Crystal record: Ga4Al2NAs5 (P3m1)

This crystal was modelled from Ga4Al2PAs5 (P3m1; itself made from GaAs by substitution) by replacing P by N.

How was it computed?
Structure relaxed by PBEsol in the program VASP. Also run on that structure: the hybrid PBE0 (VASP). Relaxed separately: the machine-learned potential MACE-MPA-0.

Computing times, on virtual CPUs of a shared server
Method | k-points | One run
PBEsol (VASP) | 7×7×1 | 2 min on 1 CPU
PBE0 (VASP) | 4×4×1 | 11 min on 2 CPUs
MACE-MPA-0 | n/a | under 1 s on 1 CPU
One run is the wall time to compute the 12-atom cell from scratch, at fixed geometry with those k-points, plus any analysis of its bands, orbitals and charges, which differs between methods.

A machine-learned potential finds that this structure, once disturbed, distorts and gains at least 44 meV per atom.

Where are the atoms?
The crystal is trigonal (P3m1). Its primitive cell in extended XYZ format, in Å:
12
Lattice="3.8855 0 0 -1.9428 -3.3649 0 0 0 -19.1394" pbc="T T T"
Al 0 -2.243 -15.731
Al 1.943 -1.122 -6.609
N 1.943 -1.122 -10.4
Ga 1.943 -1.122 -12.347
Ga 0 -2.243 -9.931
Ga 1.943 -1.122 -19.064
Ga 0 -2.243 -3.254
As 1.943 -1.122 -16.621
As 0 -2.243 -13.277
As 0 -2.243 -7.477
As 1.943 -1.122 -4.142
As 0 -2.243 -0.807

Al has 4 As at 2.41 to 2.47 Å.

What does the calculation predict?
Band gap (eV): PBEsol gives 0.00, PBE0 gives 0.61
Formation energy (eV/atom): PBEsol gives −0.220, MACE-MPA-0 gives −0.271
Volume per atom (Å³): PBEsol gives 20.85, MACE-MPA-0 gives 21.60
Bulk modulus (GPa): MACE-MPA-0 gives 74

It has no band gap in PBEsol.

What is known of its stability?
At 0 K, MACE-MPA-0 finds it unstable, with imaginary vibration in a supercell of 48 atoms (down to 56i cm⁻¹).